Relaxed structures: ScAlCl6

Sheets with different numbers of (0001) layers were taken from layered ScAlCl6, stacked as in the bulk. Each sheet stands free in vacuum, and its atoms and in-plane lattice relaxed.

ScAlCl6 (R3), relaxed in LDA (SIESTA):
{"group": "R3", "cell": {"a": 6.04, "c": 16.88}, "sites": [["Al", "3a", 0, 0, 0.3335], ["Cl", "9b", 0.008, 0.3158, 0.2527], ["Cl", "9b", 0.0121, 0.6941, 0.4141], ["Sc", "3a", 0, 0, 0.666]]}

A sheet of ScAlCl6 (R3), 1 layer, relaxed in r2SCAN+D3(BJ) (VASP):
8
Lattice="6.1625 0 0 -3.0813 5.3369 0 0 0 15.7305" pbc="T T F"
Cl -1.009 1.962 6.501
Cl 1.887 3.482 6.501
Cl -0.878 5.23 6.501
Sc 3.081 1.779 7.864
Al 0 3.558 7.864
Cl 1.009 1.962 9.227
Cl -1.887 3.482 9.227
Cl 0.878 5.23 9.227

A sheet of ScAlCl6 (R3), 1 layer, relaxed in rev-vdW-DF2 (VASP):
8
Lattice="6.1655 0 0 -3.0828 5.3395 0 0 0 15.7305" pbc="T T F"
Cl -1.013 1.955 6.495
Cl 1.896 3.484 6.495
Cl -0.883 5.239 6.495
Sc 3.083 1.78 7.864
Al 0 3.56 7.864
Cl 1.013 1.955 9.234
Cl -1.896 3.484 9.234
Cl 0.883 5.239 9.234

A sheet of ScAlCl6 (R3), 1 layer, relaxed in LDA (SIESTA):
8
Lattice="6.0318 0 0 -3.0159 5.2237 0 0 0 15.7305" pbc="T T F"
Cl -0.987 1.882 6.499
Cl 1.88 3.428 6.499
Cl -0.893 5.138 6.499
Sc 3.016 1.741 7.864
Al 0 3.482 7.864
Cl 0.987 1.882 9.229
Cl -1.88 3.428 9.229
Cl 0.893 5.138 9.229

A sheet of ScAlCl6 (R3), 2 layers, relaxed in r2SCAN+D3(BJ) (VASP):
16
Lattice="6.1552 0 0 -3.0776 5.3306 0 0 0 21.5211" pbc="T T F"
Cl -1.007 1.957 6.464
Cl 1.886 3.48 6.464
Cl -0.879 5.224 6.464
Sc 3.078 1.777 7.83
Al 0 3.554 7.825
Cl 1.005 1.956 9.189
Cl -1.887 3.482 9.189
Cl 0.881 5.223 9.189
Cl -0.89 1.665 12.332
Cl 2.081 3.727 12.332
Cl -1.19 5.269 12.332
Al 0 0 13.695
Sc 0 3.554 13.682
Cl 0.875 1.673 15.055
Cl -2.066 3.737 15.055
Cl 1.191 5.251 15.055

A sheet of ScAlCl6 (R3), 2 layers, relaxed in rev-vdW-DF2 (VASP):
16
Lattice="6.1578 0 0 -3.0789 5.3328 0 0 0 21.5211" pbc="T T F"
Cl -1.01 1.949 6.464
Cl 1.896 3.483 6.464
Cl -0.886 5.233 6.464
Sc 3.079 1.778 7.835
Al 0 3.555 7.833
Cl 1.01 1.947 9.204
Cl -1.898 3.485 9.204
Cl 0.888 5.234 9.204
Cl -0.897 1.674 12.317
Cl 2.078 3.719 12.317
Cl -1.18 5.273 12.317
Al 0 0 13.688
Sc 0 3.555 13.677
Cl 0.881 1.681 15.055
Cl -2.064 3.729 15.055
Cl 1.183 5.256 15.055

A sheet of ScAlCl6 (R3), 2 layers, relaxed in LDA (SIESTA):
16
Lattice="6.036 0 0 -3.018 5.2273 0 0 0 21.5211" pbc="T T F"
Cl -0.987 1.883 6.581
Cl 1.881 3.431 6.581
Cl -0.893 5.14 6.581
Sc 3.018 1.742 7.944
Al 0 3.485 7.945
Cl 0.99 1.882 9.309
Cl -1.883 3.429 9.309
Cl 0.894 5.144 9.309
Cl -0.905 1.652 12.212
Cl 2.04 3.617 12.212
Cl -1.135 5.186 12.212
Al 0 0 13.577
Sc 0 3.485 13.564
Cl 0.886 1.66 14.938
Cl -2.024 3.63 14.938
Cl 1.137 5.165 14.938
